Relaxed structures: Ti5Al2C3

The amount of Pb in Ti5Al2C3 was varied, by putting it in place of one Al atom in cells of 30 and 20 atoms. In each cell the atoms and the lattice relaxed.

Pb substituting for Al in Ti5Al2C3 (R-3m), 16.7% Pb, relaxed in r2SCAN (VASP):
30
Lattice="4.6263 -2.671 -0.0001 -4.6261 -2.6707 0 1.5423 -0.8905 -16.2155" pbc="T T T"
C 0.005 -3.558 -16.19
C 3.08 -3.559 -16.19
C 1.542 -0.896 -16.19
Ti -1.542 -2.671 -15.039
Ti 1.542 -2.671 -15.047
Ti 4.626 -2.671 -15.039
Al 1.543 -4.449 -12.775
Al 0.002 -1.782 -12.775
Al 3.083 -1.782 -12.775
Ti -1.541 -2.67 -10.492
Ti 1.541 -2.67 -10.491
Ti 4.626 -2.672 -10.492
C -3.083 -3.56 -9.419
C 0 -3.562 -9.419
C 3.084 -3.561 -9.419
Ti 1.542 -4.452 -8.13
Ti 0 -1.781 -8.124
Ti 3.084 -1.781 -8.13
C -1.536 -2.668 -6.833
C 1.537 -2.668 -6.833
C 4.627 -2.678 -6.833
Ti -3.066 -3.552 -5.766
Ti 0.001 -3.581 -5.766
Ti 3.068 -3.552 -5.767
Al 1.542 -4.451 -3.434
Pb 0 -1.78 -3.434
Al 3.084 -1.781 -3.434
Ti -3.065 -3.55 -1.107
Ti 0 -3.583 -1.107
Ti 3.066 -3.551 -1.107

Pb substituting for Al in Ti5Al2C3 (R-3m), 16.7% Pb, relaxed in PBEsol (VASP):
30
Lattice="4.5937 -2.6522 -0.0003 -4.5936 -2.652 0.0002 1.5321 -0.8845 -16.1146" pbc="T T T"
C 0.006 -3.534 -16.089
C 3.059 -3.534 -16.089
C 1.532 -0.89 -16.089
Ti -1.53 -2.652 -14.952
Ti 1.532 -2.653 -14.959
Ti 4.595 -2.653 -14.953
Al 1.532 -4.419 -12.692
Al 0.002 -1.769 -12.692
Al 3.062 -1.769 -12.692
Ti -1.531 -2.651 -10.416
Ti 1.53 -2.651 -10.415
Ti 4.593 -2.653 -10.416
C -3.062 -3.536 -9.353
C 0 -3.537 -9.353
C 3.062 -3.536 -9.353
Ti 1.532 -4.42 -8.078
Ti 0 -1.768 -8.073
Ti 3.063 -1.768 -8.078
C 4.594 -2.659 -6.797
C -1.525 -2.649 -6.797
C 1.527 -2.649 -6.797
Ti 0.001 -3.553 -5.738
Ti -3.047 -3.528 -5.738
Ti 3.049 -3.528 -5.738
Al 1.531 -4.42 -3.416
Pb 0 -1.768 -3.416
Al 3.062 -1.768 -3.416
Ti 0 -3.555 -1.099
Ti -3.046 -3.527 -1.098
Ti 3.047 -3.527 -1.099

Pb substituting for Al in Ti5Al2C3 (R-3m), 25% Pb, relaxed in r2SCAN (VASP):
20
Lattice="-1.5497 2.6842 0 3.0994 0 0 0 -1.7894 -32.4494" pbc="T T T"
C 1.55 0.895 -32.336
Ti 1.55 -0.895 -31.191
Al 0 0 -28.929
Ti 1.55 -0.895 -26.656
C 1.55 0.895 -25.587
Ti 0 0 -24.298
C 1.55 -0.895 -23.005
Ti 1.55 0.895 -21.939
Al 0 0 -19.657
Ti 1.55 0.895 -17.393
C 1.55 -0.895 -16.252
Ti 0 0 -15.11
Al 1.55 0.895 -12.849
Ti 0 0 -10.567
C 0 1.789 -9.503
Ti 1.55 0.895 -8.215
C 0 0 -6.923
Ti 0 1.789 -5.873
Pb 1.55 0.895 -3.437
Ti 0 1.789 -0.999

Pb substituting for Al in Ti5Al2C3 (R-3m), 25% Pb, relaxed in PBEsol (VASP):
20
Lattice="-1.5387 2.6651 0 3.0774 0 0 0 -1.7767 -32.2296" pbc="T T T"
C 1.539 0.888 -32.118
Ti 1.539 -0.888 -30.989
Al 0 0 -28.732
Ti 1.539 -0.888 -26.468
C 1.539 0.888 -25.408
Ti 0 0 -24.133
C 1.539 -0.888 -22.856
Ti 1.539 0.888 -21.8
Al 0 0 -19.526
Ti 1.539 0.888 -17.271
C 1.539 -0.888 -16.141
Ti 0 0 -15.011
Al 1.539 0.888 -12.756
Ti 0 0 -10.484
C 0 1.777 -9.431
Ti 1.539 0.888 -8.156
C 0 0 -6.883
Ti 0 1.777 -5.836
Pb 1.539 0.888 -3.417
Ti 0 1.777 -0.995
